Relaxed structures: KPO2H2

In KPO2H2, one P atom in 4 was replaced by Si, Ge or As. All runs used one cell of 24 atoms, in which the atoms and the lattice relaxed.

KPO2H2 (C2/c), relaxed in HSE06:
{"group": "C2/c", "cell": {"a": 7.357, "b": 7.469, "c": 7.245, "beta": 115.5}, "sites": [["H", "8f", 0.1307, 0.4323, 0.4004], ["K", "4e", 0, 0.1453, 0.75], ["O", "8f", 0.1196, 0.2093, 0.1617], ["P", "4e", 0, 0.3125, 0.25]]}

KPO2H2 (C2/c), relaxed in PBEsol:
{"group": "C2/c", "cell": {"a": 7.291, "b": 7.296, "c": 7.131, "beta": 116.33}, "sites": [["H", "8f", 0.133, 0.4393, 0.4085], ["K", "4e", 0, 0.1446, 0.75], ["O", "8f", 0.1247, 0.2087, 0.1645], ["P", "4e", 0, 0.3158, 0.25]]}

KPO2H2 (C2/c), relaxed in r2SCAN:
{"group": "C2/c", "cell": {"a": 7.32, "b": 7.247, "c": 7.167, "beta": 117.02}, "sites": [["H", "8f", 0.133, 0.4436, 0.9063], ["K", "4e", 0, 0.1438, 0.25], ["O", "8f", 0.1218, 0.2129, 0.6644], ["P", "4e", 0, 0.3201, 0.75]]}

KPO2H2 (C2/c), relaxed in HISS:
{"group": "C2/c", "cell": {"a": 7.323, "b": 7.389, "c": 7.181, "beta": 116.0}, "sites": [["H", "8f", 0.1301, 0.4348, 0.4024], ["K", "4e", 0, 0.1442, 0.75], ["O", "8f", 0.1207, 0.2106, 0.1639], ["P", "4e", 0, 0.3149, 0.25]]}

Si substituting for P in KPO2H2 (C2/c), 1 in 4, spin-polarized, relaxed in HSE06:
24
Lattice="7.3983 0 0.0005 0 -7.5216 0 -0.493 3.7608 -6.5398" pbc="T T T"
H 1.834 3.135 -6.016
H 5.706 -0.448 -5.76
O -0.088 -2.18 -5.477
O 3.518 1.548 -5.472
P 2.339 2.331 -4.962
K 2.468 -1.091 -4.914
K 6.04 2.67 -4.895
P 6.169 -1.43 -4.847
O 4.99 -2.212 -4.337
O 1.198 1.581 -4.333
H 2.802 -4.209 -4.049
H 6.675 -0.626 -3.793
H 0.327 -3.244 -2.715
H 4.005 0.511 -2.617
O 5.654 -5.344 -2.213
O 2.068 -1.547 -2.242
K 0.802 -6.327 -1.635
P 4.501 -6.119 -1.635
K 4.501 -2.711 -1.635
Si 0.802 -2.27 -1.635
O 3.347 -5.344 -1.056
O 6.934 -1.547 -1.028
H 4.996 -7.011 -0.652
H 1.276 -3.244 -0.554

Si substituting for P in KPO2H2 (C2/c), 1 in 4, spin-polarized, relaxed in PBEsol:
24
Lattice="7.3686 0 -0.0385 0 -7.365 0 -0.4552 3.6825 -6.2785" pbc="T T T"
H 1.884 3.025 -5.982
H 5.839 -0.365 -5.561
O -0.008 -2.178 -5.169
O 3.585 1.515 -5.224
P 2.337 2.283 -4.835
K 6.049 2.615 -4.758
K 2.479 -1.068 -4.708
P 6.191 -1.4 -4.631
O 1.167 1.505 -4.258
O 4.943 -2.167 -4.242
H 2.688 -4.047 -3.905
H 6.644 -0.657 -3.484
H 0.435 -3.174 -2.719
H 4.045 0.447 -2.616
O 5.681 -5.232 -2.115
O 2.12 -1.442 -2.066
K 0.807 -6.2 -1.574
P 4.492 -6.02 -1.594
K 4.492 -2.661 -1.594
Si 0.807 -2.205 -1.574
O 3.302 -5.232 -1.072
O 6.863 -1.442 -1.121
H 4.938 -6.918 -0.572
H 1.179 -3.174 -0.43

Si substituting for P in KPO2H2 (C2/c), 1 in 4, spin-polarized, relaxed in r2SCAN:
24
Lattice="7.3876 0 -0.0741 0 -7.2801 0 -0.4264 3.6401 -6.3393" pbc="T T T"
H 1.91 3.101 -5.937
H 5.792 -0.326 -5.671
O -0.031 -2.09 -5.273
O 3.597 1.54 -5.314
P 2.391 2.317 -4.853
K 2.497 -1.046 -4.785
K 6.098 2.594 -4.816
P 6.204 -1.323 -4.749
O 4.998 -2.1 -4.287
O 1.238 1.55 -4.254
H 2.803 -3.966 -3.931
H 6.685 -0.539 -3.665
H 0.382 -3.221 -2.695
H 4.055 0.395 -2.633
O 5.684 -5.21 -2.17
O 2.096 -1.503 -2.157
K 0.817 -6.156 -1.594
P 4.511 -5.992 -1.631
K 4.511 -2.633 -1.631
Si 0.817 -2.254 -1.594
O 3.337 -5.21 -1.093
O 6.926 -1.503 -1.106
H 4.966 -6.885 -0.629
H 1.252 -3.221 -0.493

Si substituting for P in KPO2H2 (C2/c), 1 in 4, spin-polarized, relaxed in HISS:
24
Lattice="7.3588 0 -0.0174 0 -7.4451 0 -0.4746 3.7225 -6.4608" pbc="T T T"
H 1.859 3.142 -5.939
H 5.686 -0.443 -5.74
O -0.069 -2.148 -5.396
O 3.511 1.541 -5.405
K 2.468 -1.074 -4.858
P 2.343 2.325 -4.9
K 6.019 2.648 -4.855
P 6.144 -1.397 -4.813
O 4.975 -2.181 -4.308
O 1.197 1.575 -4.299
H 2.8 -4.165 -3.973
H 6.627 -0.581 -3.774
H 0.334 -3.278 -2.647
H 4.006 0.499 -2.61
O 5.635 -5.289 -2.182
O 2.056 -1.534 -2.218
K 0.801 -6.282 -1.617
P 4.481 -6.062 -1.626
K 4.481 -2.679 -1.626
Si 0.801 -2.242 -1.617
O 3.326 -5.289 -1.07
O 6.905 -1.534 -1.034
H 4.955 -6.946 -0.643
H 1.269 -3.278 -0.587

Ge substituting for P in KPO2H2 (C2/c), 1 in 4, spin-polarized, relaxed in HSE06:
24
Lattice="7.436 0 0.0071 0 -7.5401 0 -0.5036 3.7701 -6.5313" pbc="T T T"
H 1.829 3.096 -6.065
H 5.776 -0.418 -5.701
O -0.072 -2.172 -5.458
O 3.515 1.545 -5.437
P 2.322 2.335 -4.972
K 2.498 -1.089 -4.914
K 6.042 2.681 -4.874
P 6.218 -1.435 -4.816
O 5.024 -2.225 -4.351
O 1.175 1.598 -4.337
H 2.763 -4.188 -4.087
H 6.71 -0.674 -3.723
H 0.334 -3.318 -2.798
H 4.06 0.555 -2.627
O 5.693 -5.319 -2.17
O 2.136 -1.488 -2.239
K 0.804 -6.423 -1.632
P 4.522 -6.094 -1.628
K 4.522 -2.69 -1.628
Ge 0.804 -2.409 -1.632
O 3.35 -5.319 -1.087
O 6.908 -1.488 -1.018
H 4.983 -6.985 -0.629
H 1.273 -3.318 -0.466

Ge substituting for P in KPO2H2 (C2/c), 1 in 4, spin-polarized, relaxed in PBEsol:
24
Lattice="7.443 0 -0.0041 0 -7.3703 0 -0.4917 3.6851 -6.214" pbc="T T T"
H 1.928 2.924 -6.072
H 5.923 -0.274 -5.347
O -0.021 -2.123 -5.083
O 3.598 1.515 -5.11
P 2.331 2.3 -4.832
K 6.068 2.633 -4.689
K 2.498 -1.052 -4.637
P 6.235 -1.385 -4.494
O 4.968 -2.17 -4.216
O 1.144 1.562 -4.239
H 2.643 -3.959 -3.98
H 6.638 -0.761 -3.254
H 0.497 -3.256 -2.788
H 4.131 0.465 -2.598
O 5.74 -5.219 -2.023
O 2.203 -1.383 -1.98
K 0.807 -6.261 -1.554
P 4.529 -6.009 -1.556
K 4.529 -2.664 -1.556
Ge 0.807 -2.341 -1.554
O 3.318 -5.219 -1.089
O 6.855 -1.383 -1.133
H 4.927 -6.905 -0.514
H 1.117 -3.256 -0.32

Ge substituting for P in KPO2H2 (C2/c), 1 in 4, spin-polarized, relaxed in r2SCAN:
24
Lattice="7.4224 0 -0.065 0 -7.2987 0 -0.4396 3.6493 -6.3364" pbc="T T T"
H 1.903 3.068 -5.979
H 5.847 -0.303 -5.619
O -0.02 -2.084 -5.262
O 3.589 1.538 -5.29
P 2.373 2.32 -4.864
K 2.525 -1.047 -4.786
K 6.094 2.602 -4.8
P 6.246 -1.33 -4.722
O 5.03 -2.111 -4.296
O 1.216 1.565 -4.259
H 2.771 -3.952 -3.967
H 6.716 -0.581 -3.607
H 0.383 -3.286 -2.768
H 4.105 0.432 -2.641
O 2.165 -1.44 -2.154
O 5.718 -5.192 -2.128
K 0.818 -6.232 -1.592
P 4.529 -5.975 -1.625
K 4.529 -2.621 -1.625
Ge 0.818 -2.375 -1.592
O 3.34 -5.192 -1.122
O 6.893 -1.44 -1.095
H 4.953 -6.867 -0.608
H 1.252 -3.286 -0.417

Ge substituting for P in KPO2H2 (C2/c), 1 in 4, spin-polarized, relaxed in HISS (doubtful: this method may have relaxed the cell to another structure than the given one):
24
Lattice="7.329 0 0.0888 0 -7.4965 0 -0.5682 3.7483 -6.4816" pbc="T T T"
H 5.445 -0.541 -5.813
H 1.919 3.286 -5.767
O -0.253 -2.178 -5.406
O 3.549 1.614 -5.396
P 5.919 -1.387 -4.793
K 2.25 -1.038 -4.83
P 2.389 2.361 -4.818
K 6.059 2.71 -4.782
O 1.233 1.571 -4.294
O 4.76 -2.135 -4.215
H 2.863 -4.29 -3.798
H 6.39 -0.462 -3.844
H 0.344 -3.523 -2.791
H 3.972 0.59 -2.553
O 5.597 -5.247 -2.111
O 1.93 -1.453 -2.065
K 0.774 -6.419 -1.609
P 4.439 -6.02 -1.565
Ge 0.774 -2.672 -1.609
K 4.439 -2.616 -1.565
O 6.947 -1.453 -1.065
O 3.28 -5.247 -1.019
H 4.905 -6.907 -0.577
H 1.204 -3.523 -0.428

As substituting for P in KPO2H2 (C2/c), 1 in 4, relaxed in HSE06:
24
Lattice="7.4101 0 0.0298 0 -7.4931 0 -0.5202 3.7465 -6.5353" pbc="T T T"
H 5.653 -0.495 -5.852
H 1.888 3.226 -5.902
O -0.104 -2.154 -5.466
O 3.512 1.556 -5.433
P 6.132 -1.402 -4.873
K 2.441 -1.086 -4.89
P 2.35 2.344 -4.893
K 6.042 2.661 -4.875
O 4.971 -2.191 -4.333
O 1.176 1.592 -4.329
H 2.83 -4.241 -3.913
H 6.595 -0.52 -3.864
H 0.284 -3.366 -2.706
H 4.043 0.563 -2.615
O 5.677 -5.266 -2.153
O 2.058 -1.532 -2.232
K 0.796 -6.471 -1.63
P 4.501 -6.037 -1.615
K 4.501 -2.612 -1.615
As 0.796 -2.433 -1.63
O 3.326 -5.266 -1.077
O 6.945 -1.532 -0.998
H 4.96 -6.931 -0.615
H 1.308 -3.366 -0.554

As substituting for P in KPO2H2 (C2/c), 1 in 4, relaxed in PBEsol:
24
Lattice="7.3665 0 0.0097 0 -7.2921 0 -0.4992 3.646 -6.3633" pbc="T T T"
H 5.684 -0.395 -5.752
H 1.901 3.194 -5.835
O -0.05 -2.093 -5.29
O 3.534 1.528 -5.275
K 2.446 -1.052 -4.769
P 2.338 2.322 -4.784
K 6.013 2.594 -4.764
P 6.122 -1.324 -4.749
O 4.926 -2.118 -4.258
O 1.142 1.553 -4.252
H 2.775 -4.041 -3.78
H 6.558 -0.452 -3.697
H 0.322 -3.344 -2.704
H 4.057 0.474 -2.618
O 5.684 -5.136 -2.079
O 2.084 -1.489 -2.15
K 0.796 -6.301 -1.59
P 4.479 -5.919 -1.585
K 4.479 -2.557 -1.585
As 0.796 -2.407 -1.59
O 3.275 -5.136 -1.091
O 6.874 -1.489 -1.02
H 4.902 -6.818 -0.551
H 1.271 -3.344 -0.475

As substituting for P in KPO2H2 (C2/c), 1 in 4, relaxed in r2SCAN:
24
Lattice="7.3885 0 -0.0423 0 -7.2526 0 -0.4557 3.6263 -6.3653" pbc="T T T"
H 5.698 -0.377 -5.799
H 1.954 3.231 -5.813
O -0.049 -2.045 -5.3
O 3.57 1.553 -5.317
P 6.155 -1.282 -4.804
K 2.477 -1.035 -4.792
P 2.397 2.344 -4.797
K 6.075 2.591 -4.809
O 4.982 -2.073 -4.283
O 1.213 1.581 -4.259
H 2.854 -4.003 -3.802
H 6.598 -0.395 -3.788
H 0.325 -3.355 -2.687
H 4.071 0.43 -2.631
O 2.082 -1.51 -2.171
O 5.692 -5.15 -2.128
K 0.81 -6.273 -1.597
P 4.504 -5.928 -1.618
K 4.504 -2.559 -1.618
As 0.81 -2.422 -1.597
O 3.316 -5.15 -1.108
O 6.926 -1.51 -1.064
H 4.937 -6.823 -0.605
H 1.294 -3.355 -0.506

As substituting for P in KPO2H2 (C2/c), 1 in 4, relaxed in HISS:
24
Lattice="7.3746 0 0.0071 0 -7.4098 0 -0.498 3.7049 -6.4504" pbc="T T T"
H 5.651 -0.472 -5.808
H 1.907 3.211 -5.843
O -0.086 -2.122 -5.382
O 3.513 1.549 -5.363
P 6.116 -1.369 -4.829
K 2.443 -1.066 -4.834
P 2.355 2.336 -4.838
K 6.028 2.639 -4.833
O 4.958 -2.155 -4.303
O 1.183 1.583 -4.292
H 2.82 -4.177 -3.859
H 6.564 -0.494 -3.824
H 0.297 -3.35 -2.682
H 4.039 0.541 -2.605
O 2.051 -1.528 -2.198
O 5.657 -5.215 -2.131
K 0.797 -6.409 -1.612
P 4.485 -5.984 -1.608
K 4.485 -2.588 -1.608
As 0.797 -2.429 -1.612
O 3.312 -5.215 -1.086
O 6.918 -1.528 -1.018
H 4.93 -6.869 -0.611
H 1.298 -3.35 -0.541
